Relaxed structures: ZrS3

In ZrS3, one Zr atom in 8 was replaced by V, Y or La. All runs used one cell of 32 atoms, in which the atoms and the lattice relaxed.

ZrS3 (P21/m), relaxed in BEEF-vdW (VASP):
{"group": "P2_1/m", "cell": {"a": 5.23, "b": 3.654, "c": 9.433, "beta": 96.82}, "sites": [["S", "2e", 0.0169, 0.75, 0.8156], ["S", "2e", 0.2613, 0.25, 0.5521], ["S", "2e", 0.3784, 0.25, 0.1825], ["Zr", "2e", 0.2184, 0.75, 0.3522]]}

V substituting for Zr in ZrS3 (P21/m), 1 in 8, spin-polarized, relaxed in r2SCAN+D3(BJ) (our DFT code):
32
Lattice="-5.1005 7.1967 -0.01 -5.1005 -7.1967 -0.01 3.948 0 8.925" pbc="T T T"
S -5.44 0.852 1.487
S -3.376 0.852 1.46
S -5.44 4.546 1.487
S -3.376 4.545 1.46
S -5.421 -2.85 1.599
S -3.396 -2.85 1.576
S -8.497 1.051 1.566
S -0.32 1.051 1.609
Zr -4.398 2.699 3.016
V -4.401 -4.498 3.118
Zr -4.399 -0.951 3.076
Zr 0.702 -0.848 3.086
S -1.912 -4.498 3.941
S -1.795 2.699 3.946
S -6.953 -0.9 3.952
S -1.853 -0.899 3.962
S -4.403 -2.767 4.902
S -4.402 0.916 4.903
S 0.697 0.968 4.912
S -4.402 4.482 4.903
Zr -1.865 -2.709 5.826
Zr -6.965 0.909 5.816
Zr -1.847 0.907 5.829
Zr -1.847 4.491 5.829
S -2.87 -4.498 7.431
S -0.804 -4.498 7.378
S -5.909 -0.893 7.373
S -2.876 -0.9 7.415
S -0.808 -0.906 7.383
S 2.224 -0.899 7.425
S -2.882 2.699 7.412
S -0.815 2.699 7.401

V substituting for Zr in ZrS3 (P21/m), 1 in 8, spin-polarized, relaxed in rVV10 (our DFT code):
32
Lattice="-5.1527 7.2713 -0.0278 -5.1527 -7.2713 -0.0278 4.0193 0 9.0107" pbc="T T T"
S -3.382 0.861 1.441
S -3.382 4.593 1.441
S -5.48 0.859 1.469
S -8.556 1.063 1.528
S -5.48 4.595 1.469
S -5.459 -2.881 1.579
S -3.403 -2.881 1.556
S -0.307 1.063 1.607
Zr -4.423 2.727 3.015
V -4.427 -4.545 3.12
Zr -4.424 -0.965 3.076
Zr 0.729 -0.852 3.103
S -1.915 -4.545 3.968
S -7.008 -0.909 3.962
S -1.855 -0.909 3.99
S -1.799 2.727 3.973
S -4.434 -2.797 4.927
S -4.432 0.924 4.925
S -4.432 4.529 4.925
S 0.718 0.979 4.955
Zr -1.872 -6.352 5.877
Zr -1.872 -2.737 5.877
Zr -1.857 0.916 5.88
Zr -1.857 4.538 5.88
S -0.795 -4.545 7.445
S -5.953 -0.903 7.422
S -0.8 -0.915 7.45
S -2.896 -4.545 7.5
S -2.903 -0.91 7.486
S 2.25 -0.908 7.514
S -2.91 2.727 7.482
S -0.808 2.727 7.467

V substituting for Zr in ZrS3 (P21/m), 1 in 8, spin-polarized, relaxed in BEEF-vdW (VASP):
32
Lattice="-5.193 7.2362 -0.0149 -5.193 -7.2362 -0.0149 4.0271 0 9.3783" pbc="T T T"
S -5.51 0.852 1.677
S -3.442 0.853 1.668
S -5.51 4.575 1.677
S -3.442 4.574 1.668
S -5.49 -2.867 1.796
S -3.462 -2.866 1.787
S -8.655 1.057 1.772
S -0.297 1.058 1.811
Zr -4.474 2.714 3.228
V -4.475 -4.523 3.335
Zr -4.474 -0.96 3.297
Zr 0.719 -0.849 3.312
S -1.939 -4.523 4.164
S -7.074 -0.905 4.168
S -1.881 -0.904 4.183
S -1.825 2.714 4.166
S -4.479 -2.784 5.129
S -4.478 0.922 5.123
S 0.714 0.975 5.143
S -4.478 4.505 5.123
Zr -7.088 0.913 6.038
Zr -1.895 -2.723 6.053
Zr -1.878 0.912 6.055
Zr -1.878 4.515 6.055
S -0.841 -4.523 7.63
S -6.037 -0.901 7.616
S -2.916 -0.904 7.647
S -0.844 -0.909 7.631
S -2.925 2.714 7.643
S -2.911 -4.523 7.665
S 2.277 -0.905 7.662
S -0.854 2.714 7.654

V substituting for Zr in ZrS3 (P21/m), 1 in 8, spin-polarized, relaxed in r2SCAN+rVV10 (our DFT code):
32
Lattice="-5.1106 7.2049 -0.0049 -5.1106 -7.2049 -0.0049 3.9467 0 8.9411" pbc="T T T"
S -5.457 0.852 1.497
S -3.39 0.853 1.472
S -5.457 4.551 1.497
S -3.39 4.551 1.472
S -5.437 -2.853 1.61
S -3.409 -2.854 1.589
S -8.52 1.052 1.584
S -0.327 1.052 1.615
Zr -4.413 2.702 3.029
V -4.416 -4.503 3.132
Zr -4.413 -0.952 3.09
Zr 0.697 -0.849 3.095
S -1.92 -4.503 3.952
S -6.972 -0.901 3.969
S -1.861 -0.9 3.974
S -1.804 2.702 3.957
S -4.416 -2.771 4.917
S -4.414 0.917 4.918
S 0.695 0.969 4.922
S -4.414 4.487 4.918
Zr -1.871 -2.712 5.839
Zr -6.982 0.911 5.834
Zr -1.854 0.908 5.842
Zr -1.854 4.496 5.842
S -2.879 -4.503 7.445
S -0.809 -4.503 7.395
S -5.922 -0.894 7.392
S -2.883 -0.901 7.43
S -0.812 -0.907 7.397
S 2.227 -0.9 7.435
S -2.891 2.702 7.426
S -0.821 2.702 7.418

V substituting for Zr in ZrS3 (P21/m), 1 in 8, spin-polarized, relaxed in HSE06+D3(BJ) (our DFT code):
32
Lattice="-5.007 7.1133 -0.0188 -5.007 -7.1133 -0.0188 3.8914 0 8.7321" pbc="T T T"
S -5.35 0.842 1.412
S -3.294 0.844 1.374
S -5.35 4.493 1.412
S -3.294 4.491 1.374
S -5.331 -2.823 1.526
S -3.315 -2.822 1.49
S -8.322 1.044 1.471
S -0.324 1.044 1.545
Zr -4.308 2.667 2.919
V -4.311 -4.446 3.015
Zr -4.308 -0.938 2.974
Zr 0.699 -0.84 2.993
S -1.876 -4.446 3.836
S -6.818 -0.889 3.841
S -1.749 2.667 3.842
S -1.811 -0.889 3.859
S -4.316 -2.738 4.789
S -4.314 0.904 4.796
S 0.691 0.959 4.808
S -4.314 4.431 4.796
Zr -1.826 -6.214 5.715
Zr -1.826 -2.678 5.715
Zr -1.808 0.896 5.718
Zr -1.808 4.439 5.718
S -0.765 -4.446 7.244
S -5.771 -0.882 7.225
S -0.764 -0.897 7.244
S -2.823 -4.446 7.309
S -2.824 -0.89 7.298
S 2.183 -0.888 7.317
S -2.833 2.667 7.291
S -0.774 2.667 7.265

Y substituting for Zr in ZrS3 (P21/m), 1 in 8, spin-polarized, relaxed in r2SCAN+D3(BJ) (our DFT code):
32
Lattice="-5.163 7.3103 -0.0086 -5.163 -7.3103 -0.0086 3.9941 0 8.9905" pbc="T T T"
S -3.445 -2.524 1.403
S -8.608 0.697 1.395
S -5.499 -2.536 1.454
S -0.336 0.708 1.462
S -3.444 0.977 1.524
S -3.444 4.506 1.524
S -5.493 0.973 1.554
S -5.493 4.509 1.554
Y -4.444 -4.569 3.051
Zr -4.454 -0.889 3.144
Zr 0.709 -0.939 3.153
Zr -4.453 2.741 3.19
S -1.834 -4.569 4.028
S -7.04 -0.912 4.003
S -1.877 -0.916 4.012
S -1.91 2.741 4.018
S -4.453 -2.673 4.994
S 0.71 0.845 5.003
S -4.456 0.914 5.015
S -4.456 4.568 5.015
Zr -1.887 -2.738 5.886
Zr -7.05 0.91 5.878
Zr -1.87 0.914 5.879
Zr -1.87 4.569 5.879
S -2.917 -4.569 7.45
S -0.85 -4.569 7.447
S -5.991 -0.921 7.412
S -0.828 -0.906 7.42
S -0.822 2.741 7.421
S -2.892 -0.908 7.466
S 2.271 -0.92 7.475
S -2.888 2.741 7.462

Y substituting for Zr in ZrS3 (P21/m), 1 in 8, spin-polarized, relaxed in rVV10 (our DFT code):
32
Lattice="-5.2102 7.3883 -0.0291 -5.2102 -7.3883 -0.0291 4.0661 0 9.0498" pbc="T T T"
S -8.656 0.725 1.336
S -5.534 -2.583 1.427
S -3.446 -2.572 1.365
S -0.324 0.736 1.456
S -5.53 0.978 1.53
S -3.444 0.98 1.493
S -5.53 4.563 1.53
S -3.444 4.561 1.493
Y -4.457 -4.618 3.045
Zr -4.471 -0.899 3.12
Zr 0.739 -0.948 3.149
Zr -4.47 2.771 3.166
S -1.832 -4.618 4.039
S -7.085 -0.922 3.992
S -1.875 -0.925 4.021
S -1.907 2.771 4.027
S -4.477 -2.696 5.004
S 0.734 0.849 5.033
S -4.48 0.924 5.02
S -4.48 4.617 5.02
Zr -1.892 -6.468 5.92
Zr -1.892 -2.767 5.92
Zr -1.876 0.925 5.912
Zr -1.876 4.617 5.912
S -6.026 -0.933 7.437
S -2.938 -4.618 7.504
S -0.838 -4.618 7.496
S -2.912 -0.917 7.524
S -0.816 -0.914 7.466
S -2.911 2.771 7.517
S -0.811 2.771 7.469
S 2.298 -0.93 7.553

Y substituting for Zr in ZrS3 (P21/m), 1 in 8, spin-polarized, relaxed in BEEF-vdW (VASP):
32
Lattice="-5.2587 7.3482 -0.0264 -5.2587 -7.3482 -0.0264 4.0982 0 9.4619" pbc="T T T"
S -5.549 -2.539 1.623
S -3.489 -2.535 1.609
S -8.748 0.698 1.582
S -0.29 0.702 1.65
S -5.543 0.985 1.741
S -3.493 0.987 1.732
S -5.543 4.526 1.741
S -3.493 4.524 1.732
Y -4.513 -4.593 3.261
Zr -4.517 -0.897 3.356
Zr 0.742 -0.94 3.383
Zr -4.517 2.756 3.415
S -1.852 -4.593 4.246
S -7.152 -0.918 4.206
S -1.893 -0.919 4.232
S -1.933 2.756 4.241
S -4.525 -2.685 5.207
S 0.734 0.848 5.233
S -4.526 0.917 5.234
S -4.526 4.594 5.234
Zr -1.911 -2.752 6.111
Zr -7.17 0.915 6.084
Zr -1.893 0.916 6.108
Zr -1.893 4.595 6.108
S -2.954 -4.593 7.678
S -0.884 -4.593 7.693
S -6.125 -0.92 7.654
S -2.936 -0.914 7.69
S -0.867 -0.917 7.681
S 2.323 -0.923 7.717
S -2.921 2.756 7.697
S -0.851 2.756 7.668

Y substituting for Zr in ZrS3 (P21/m), 1 in 8, spin-polarized, relaxed in r2SCAN+rVV10 (our DFT code):
32
Lattice="-5.1715 7.3162 -0.003 -5.1715 -7.3162 -0.003 3.9909 0 9.0018" pbc="T T T"
S -3.457 -2.525 1.413
S -8.628 0.696 1.41
S -5.514 -2.537 1.462
S -0.343 0.708 1.465
S -3.456 0.978 1.534
S -3.456 4.509 1.534
S -5.508 0.974 1.562
S -5.508 4.513 1.562
Y -4.458 -4.573 3.064
Zr -4.468 -0.89 3.157
Zr 0.704 -0.939 3.16
Zr -4.467 2.744 3.203
S -1.842 -4.573 4.036
S -7.056 -0.913 4.018
S -1.885 -0.916 4.021
S -1.919 2.744 4.026
S -4.465 -2.675 5.008
S 0.706 0.846 5.011
S -4.468 0.915 5.029
S -4.468 4.572 5.029
Zr -1.894 -2.74 5.897
Zr -7.065 0.911 5.894
Zr -1.876 0.915 5.89
Zr -1.876 4.573 5.89
S -6.005 -0.922 7.432
S -0.833 -0.907 7.435
S -0.826 2.744 7.435
S -2.924 -4.573 7.462
S -0.854 -4.573 7.46
S -2.901 -0.909 7.477
S 2.271 -0.92 7.48
S -2.896 2.744 7.474

Y substituting for Zr in ZrS3 (P21/m), 1 in 8, spin-polarized, relaxed in HSE06+D3(BJ) (our DFT code):
32
Lattice="-5.074 7.1937 -0.0196 -5.074 -7.1937 -0.0196 3.9445 0 8.8455" pbc="T T T"
S -3.358 -2.459 1.331
S -8.432 0.66 1.312
S -5.409 -2.469 1.387
S -0.335 0.67 1.406
S -3.368 0.983 1.436
S -3.368 4.413 1.436
S -5.399 0.979 1.48
S -5.399 4.417 1.48
Y -4.355 -4.496 2.931
Zr -4.363 -0.881 3.077
Zr 0.711 -0.917 3.096
Zr -4.364 2.698 3.139
S -1.795 -4.496 3.947
S -6.905 -0.896 3.908
S -1.831 -0.902 3.928
S -1.863 2.698 3.933
S -4.366 -2.645 4.906
S 0.708 0.847 4.925
S -4.369 0.894 4.942
S -4.369 4.501 4.942
Zr -1.847 -6.298 5.805
Zr -1.847 -2.694 5.805
Zr -1.826 0.899 5.796
Zr -1.826 4.496 5.796
S -5.872 -0.907 7.31
S -0.798 -0.891 7.33
S -0.783 2.698 7.325
S -2.868 -4.496 7.364
S -0.809 -4.496 7.351
S -2.856 -0.892 7.355
S 2.218 -0.907 7.375
S -2.842 2.698 7.369

La substituting for Zr in ZrS3 (P21/m), 1 in 8, spin-polarized, relaxed in r2SCAN+D3(BJ) (our DFT code):
32
Lattice="-5.1672 7.4006 -0.0093 -5.1672 -7.4006 -0.0093 3.9982 0 9.0568" pbc="T T T"
S -5.504 -2.347 1.418
S -3.449 -2.331 1.363
S -8.616 0.481 1.354
S -0.337 0.497 1.428
S -5.493 1.041 1.606
S -3.449 1.046 1.581
S -5.493 4.509 1.606
S -3.449 4.504 1.581
La -4.44 -4.625 2.885
Zr 0.71 -1.007 3.22
Zr -4.457 -0.843 3.211
Zr -4.457 2.775 3.278
S -1.81 -4.625 4.106
S -7.044 -0.921 4.062
S -1.877 -0.929 4.071
S -1.929 2.775 4.078
S -4.453 -2.679 5.009
S 0.714 0.829 5.018
S -4.459 0.936 5.088
S -4.459 4.614 5.088
Zr -1.895 -2.765 5.939
Zr -7.062 0.915 5.93
Zr -1.858 0.925 5.922
Zr -1.858 4.626 5.922
S -5.997 -0.941 7.446
S -2.943 -4.625 7.473
S -0.877 -4.625 7.523
S -2.894 -0.913 7.494
S -0.83 -0.909 7.455
S 2.273 -0.937 7.503
S -2.876 2.775 7.5
S -0.81 2.775 7.456

La substituting for Zr in ZrS3 (P21/m), 1 in 8, spin-polarized, relaxed in rVV10 (our DFT code):
32
Lattice="-5.209 7.5007 -0.015 -5.209 -7.5007 -0.015 4.0406 0 9.0778" pbc="T T T"
S -3.474 -2.38 1.318
S -8.683 0.504 1.303
S -5.561 -2.406 1.407
S -0.352 0.531 1.422
S -5.549 1.045 1.59
S -3.465 1.052 1.555
S -5.549 4.581 1.59
S -3.465 4.573 1.555
La -4.46 -4.688 2.881
Zr -4.488 -0.848 3.184
Zr -4.486 2.813 3.245
Zr -4.488 6.474 3.184
S -1.817 -4.688 4.117
S -7.098 -0.932 4.061
S -1.889 -0.943 4.076
S -1.934 2.813 4.08
S -4.481 -2.706 5.015
S 0.728 0.831 5.03
S -4.489 0.951 5.088
S -4.489 4.674 5.088
Zr -1.872 0.942 5.941
Zr -1.872 4.684 5.941
Zr -1.906 -6.572 5.964
Zr -1.906 -2.804 5.964
S -2.974 -4.688 7.512
S -6.019 -0.96 7.455
S -0.81 -0.915 7.47
S -2.907 2.813 7.537
S -0.809 2.813 7.491
S -0.874 -4.688 7.569
S 2.306 -0.951 7.573
S -2.903 -0.924 7.558

La substituting for Zr in ZrS3 (P21/m), 1 in 8, spin-polarized, relaxed in BEEF-vdW (VASP):
32
Lattice="-5.2655 7.4401 -0.0194 -5.2655 -7.4401 -0.0194 4.0912 0 9.4984" pbc="T T T"
S -8.771 0.489 1.54
S -5.566 -2.356 1.58
S -3.506 -2.349 1.559
S -0.3 0.496 1.599
S -5.557 1.058 1.795
S -3.51 1.061 1.787
S -5.557 4.522 1.795
S -3.51 4.519 1.787
La -4.523 -4.65 3.112
Zr 0.735 -1.009 3.431
Zr -4.531 -0.851 3.411
Zr -4.531 2.79 3.502
S -1.835 -4.65 4.31
S -7.168 -0.928 4.259
S -1.902 -0.932 4.279
S -1.965 2.79 4.297
S -4.534 -2.683 5.219
S 0.731 0.823 5.239
S -4.537 0.935 5.3
S -4.537 4.645 5.3
Zr -1.926 -2.78 6.149
Zr -7.191 0.92 6.13
Zr -1.89 0.925 6.142
Zr -1.89 4.655 6.142
S -2.982 -4.65 7.69
S -0.912 -4.65 7.74
S -6.137 -0.934 7.686
S -2.94 -0.922 7.716
S -0.871 -0.926 7.705
S 2.326 -0.938 7.736
S -2.909 2.79 7.729
S -0.84 2.79 7.684

La substituting for Zr in ZrS3 (P21/m), 1 in 8, spin-polarized, relaxed in r2SCAN+rVV10 (our DFT code):
32
Lattice="-5.1758 7.4072 -0.0054 -5.1758 -7.4072 -0.0054 3.9982 0 9.0669" pbc="T T T"
S -5.518 -2.35 1.426
S -3.459 -2.333 1.372
S -8.635 0.481 1.366
S -0.342 0.499 1.432
S -5.506 1.044 1.612
S -3.459 1.05 1.588
S -5.506 4.511 1.612
S -3.459 4.506 1.588
La -4.452 -4.63 2.897
Zr 0.707 -1.007 3.226
Zr -4.469 -0.845 3.22
Zr -4.469 2.778 3.289
S -1.816 -4.63 4.114
S -7.059 -0.922 4.072
S -1.883 -0.93 4.077
S -1.936 2.778 4.086
S -4.464 -2.68 5.02
S 0.712 0.828 5.026
S -4.469 0.936 5.098
S -4.469 4.619 5.098
Zr -1.9 -2.767 5.947
Zr -7.076 0.916 5.941
Zr -1.864 0.926 5.93
Zr -1.864 4.63 5.93
S -2.952 -4.63 7.48
S -0.882 -4.63 7.535
S -6.008 -0.942 7.459
S -2.899 -0.914 7.505
S -0.832 -0.91 7.464
S 2.276 -0.938 7.511
S -2.886 2.778 7.506
S -0.817 2.778 7.468

La substituting for Zr in ZrS3 (P21/m), 1 in 8, spin-polarized, relaxed in HSE06+D3(BJ) (our DFT code):
32
Lattice="-5.0773 7.2942 -0.0218 -5.0773 -7.2942 -0.0218 3.9509 0 8.888" pbc="T T T"
S -3.361 -2.277 1.287
S -8.438 0.454 1.265
S -5.413 -2.293 1.35
S -0.335 0.47 1.372
S -5.398 1.046 1.523
S -3.37 1.053 1.483
S -5.398 4.424 1.523
S -3.37 4.418 1.483
La -4.346 -4.559 2.754
Zr -4.363 -0.835 3.128
Zr 0.714 -0.989 3.15
Zr -4.364 2.735 3.204
S -1.771 -4.559 4.016
S -6.907 -0.906 3.954
S -1.829 -0.918 3.976
S -1.876 2.735 3.981
S -4.364 -2.656 4.906
S 0.713 0.833 4.927
S -4.37 0.92 4.997
S -4.37 4.55 4.997
Zr -1.854 -6.392 5.843
Zr -1.854 -2.726 5.843
Zr -1.815 0.912 5.821
Zr -1.815 4.558 5.821
S -5.872 -0.93 7.317
S -0.795 -0.893 7.339
S -0.774 2.735 7.342
S -2.896 -4.559 7.369
S -0.837 -4.559 7.414
S -2.851 -0.898 7.37
S 2.226 -0.926 7.392
S -2.832 2.735 7.387
